Relaxed structures: Si

One point defect at a time was put into pure Si: Si vacancy; Si interstitial; H interstitial. The perfect cell has 36 atoms. Its lattice was held, and the atoms relaxed.

A neutral Si vacancy in Si (P63/mmc), 36-atom cell, relaxed in r2SCAN (VASP):
{"group": "R3m", "cell": {"a": 11.488, "c": 19.009}, "sites": [["Si", "3a", 0, 0, 0.0759], ["Si", "3a", 0, 0, 0.2005], ["Si", "3a", 0, 0, 0.4103], ["Si", "3a", 0, 0, 0.5349], ["Si", "3a", 0, 0, 0.7531], ["Si", "9b", 0.2165, 0.1082, 0.9072], ["Si", "9b", 0.2182, 0.1091, 0.7039], ["Si", "9b", 0.2207, 0.1104, 0.5785], ["Si", "9b", 0.2213, 0.1106, 0.032], ["Si", "9b", 0.2217, 0.1108, 0.3676], ["Si", "9b", 0.222, 0.111, 0.2431], ["Si", "18c", 0.0002, 0.3328, 0.076], ["Si", "18c", 0.0003, 0.3314, 0.8675]]}

A neutral Si interstitial in Si (P63/mmc), 36-atom cell, relaxed in r2SCAN (VASP):
{"group": "R3m", "cell": {"a": 11.488, "c": 19.009}, "sites": [["Si", "3a", 0, 0, 0.7529], ["Si", "9b", 0.1053, 0.5527, 0.4782], ["Si", "9b", 0.1074, 0.5537, 0.3531], ["Si", "9b", 0.1106, 0.2213, 0.3555], ["Si", "9b", 0.1107, 0.5554, 0.6874], ["Si", "9b", 0.1109, 0.2218, 0.4797], ["Si", "9b", 0.1111, 0.2221, 0.1453], ["Si", "9b", 0.2161, 0.1081, 0.1894], ["Si", "9b", 0.2168, 0.1084, 0.9771], ["Si", "9b", 0.221, 0.1105, 0.3133], ["Si", "9b", 0.2211, 0.4421, 0.3126], ["Si", "9b", 0.2214, 0.1107, 0.8528], ["Si", "9b", 0.2218, 0.4436, 0.1879]]}

A neutral Si interstitial in Si (P63/mmc), 36-atom cell, relaxed in PBEsol (VASP):
{"group": "R3m", "cell": {"a": 11.479, "c": 18.98}, "sites": [["Si", "3a", 0, 0, 0.7525], ["Si", "9b", 0.1027, 0.5513, 0.4782], ["Si", "9b", 0.1052, 0.5526, 0.3525], ["Si", "9b", 0.1102, 0.5551, 0.6873], ["Si", "9b", 0.1106, 0.2211, 0.3559], ["Si", "9b", 0.1106, 0.5553, 0.812], ["Si", "9b", 0.1108, 0.2215, 0.4801], ["Si", "9b", 0.2148, 0.1074, 0.1897], ["Si", "9b", 0.2155, 0.1078, 0.9763], ["Si", "9b", 0.2206, 0.1103, 0.8517], ["Si", "9b", 0.2208, 0.1104, 0.3136], ["Si", "9b", 0.2211, 0.4423, 0.3134], ["Si", "9b", 0.2218, 0.4437, 0.1885]]}

A neutral H interstitial in Si (P63/mmc), 36-atom cell, relaxed in r2SCAN (VASP):
{"group": "C2/m", "cell": {"a": 14.303, "b": 11.488, "c": 9.173, "beta": 106.07}, "sites": [["H", "2a", 0, 0, 0], ["Si", "4i", 0.0484, 0, 0.1795], ["Si", "4i", 0.0765, 0.5, 0.59], ["Si", "4i", 0.0903, 0, 0.7337], ["Si", "4i", 0.1335, 0.5, 0.2021], ["Si", "4i", 0.2017, 0.5, 0.4664], ["Si", "4i", 0.2409, 0, 0.9225], ["Si", "8j", 0.0344, 0.3343, 0.132], ["Si", "8j", 0.077, 0.1686, 0.5874], ["Si", "8j", 0.0901, 0.3336, 0.7433], ["Si", "8j", 0.1353, 0.1716, 0.2037], ["Si", "8j", 0.2019, 0.1674, 0.4653], ["Si", "8j", 0.2425, 0.3337, 0.9243]]}
